Li2SrV2O7 (Cmcm)

The starting structure is that of Li2SrNb2O7 (Cmcm), with Nb replaced by V.

VASP relaxed the atoms and the lattice in PBE+U, with PBE PAW potentials (Li_sv, O, V_pv, Sr_sv), a 520 eV cutoff, Gaussian smearing of 0.05 eV, U = 3.25 eV on V d and 5×5×4 k-points along the computed cell's own vectors. r2SCAN was run once at that geometry, with no U, from the same starting spins. The spins are collinear and spin–orbit coupling is left out, so no moment has an orbital part. An atom's moment is the part within a sphere round it, so the atoms' moments needn't add up to the cell's.

Computing times, on virtual CPUs of a shared Intel Xeon server
Method | k-points | Work | Runs | Total CPU time
PBE+U (VASP) | 5×5×4 | 1 cell of 24 atoms, relaxed | 4 | 2.8 h
r2SCAN (VASP) | 5×5×4 | 1 cell of 24 atoms, fixed geometry | 1 | 1.8 h
A total includes any relaxation, mostly from another method's geometry, and further runs for band edges, spin states, other properties or references, whose cells and meshes can differ.

A machine-learned potential finds that the relaxed structure, once disturbed, distorts and gains about 61 meV per atom or more. The PBE+U formation energy is against the pure elements, each relaxed by the same method but with no U on V. It includes the fitted corrections of Wang et al. (2021) that the Materials Project uses: −0.687 eV for each O and −1.700 eV for each V. In a test on known compounds, such values lay typically 0.05 eV per atom from measured enthalpies, and over 0.18 in one case of ten. It doesn't show whether the crystal is stable against other compounds.

The crystal is orthorhombic, Cmcm (No. 63), with a = 17.598 Å, b = 5.400 Å, c = 5.399 Å. These and the sites are of the conventional cell, and the computed one has 24 atoms.

Element | Site | Position | Spin moment in PBE+U (μB) | Spin moment in r2SCAN (μB)
Li | 8e | 0.2650, 0, 0 | 0.00 | 0.00
O | 8e | 0.3849, 0, 0 | 0.00 | 0.00
O | 8e | 0.1007, 0, 0 | 0.00 | 0.00
O | 8g | 0.2847, 0.2783, 1/4 | 0.00 | 0.00
O | 4c | 0, 0.7248, 1/4 | 0.00 | 0.00
V | 8g | 0.3845, 0.2552, 1/4 | 0.00 | 0.00
Sr | 4c | 0, 0.2540, 1/4 | 0.00 | 0.00

Net spin moment of the 24-atom cell: PBE+U gives 0.00 μB, r2SCAN gives 0.00 μB
Formation energy: PBE+U gives −2.562 eV/atom
Volume: PBE+U gives 10.69 Å³ per atom

In PBE+U the state given has no atom with a moment of 0.1 μB or more, and a gap at the computed k-points. Its spins started with sizes of 3 μB on V. The crystal was first relaxed from a start with parallel spins, and two other patterns of signs were then tried at that geometry. Both ended with much the same moments as the first. An order that wasn't tried may lie lower. The relaxation kept the symmetry of the atoms and their starting spins. Any distortions of under 0.02 Å were then averaged out.